Computed properties of HfZrTi2Si4 (Pm)

The starting structure is that of TiSi (Pnma), with 1/4 of the Ti replaced by Zr and 1/4 of the Ti replaced by Hf in one ordered arrangement.

The geometry is from PBE (VASP, 450 eV cutoff) under symmetry constraints. Values from the machine-learned potential PET-OMAD-S follow a separate relaxation.

Computing times, on virtual CPUs of a shared server
Method | k-points | One run
PBE (VASP) | 8×10×6 | not given
r2SCAN (Quantum ESPRESSO) | 8×10×6 | 8.9 min on 16 CPUs
PET-OMAD-S | n/a | under 1 s on 1 CPU
One run is the wall time to compute the 8-atom cell from scratch, at fixed geometry with those k-points, plus any analysis of its bands, orbitals and charges, which differs between methods.

The density of states is a broadened average over interpolated bands, and can be 20% or more from the value at the Fermi level itself.

The crystal is monoclinic (Pm). Its primitive cell in JSON:
{"lattice_angstrom": [[-0.0966, 0.0, -5.161], [0.0, -3.7189, 0.0], [-6.78, 0.0, 0.0005]], "species": ["Si", "Si", "Si", "Si", "Ti", "Ti", "Zr", "Hf"], "fractional": [[0.8627, 0.5, 0.5487], [0.1369, 0.0, 0.4492], [0.3505, 0.0, 0.9652], [0.65, 0.5, 0.0367], [0.8738, 0.0, 0.8239], [0.1261, 0.5, 0.1767], [0.3708, 0.5, 0.6776], [0.6293, 0.0, 0.3221]]}

At 0 K, PET-OMAD-S finds no imaginary vibration in a supercell of 64 atoms.

Property | Method and value
Formation energy (eV/atom) | PBE gives −0.800, PET-OMAD-S gives −0.888
Volume per atom (Å³) | PBE gives 16.27, PET-OMAD-S gives 15.83
Bulk modulus (GPa) | PET-OMAD-S gives 143
Density of states at E_F (states/eV per atom) | PBE gives 0.30

It has no band gap in PBE.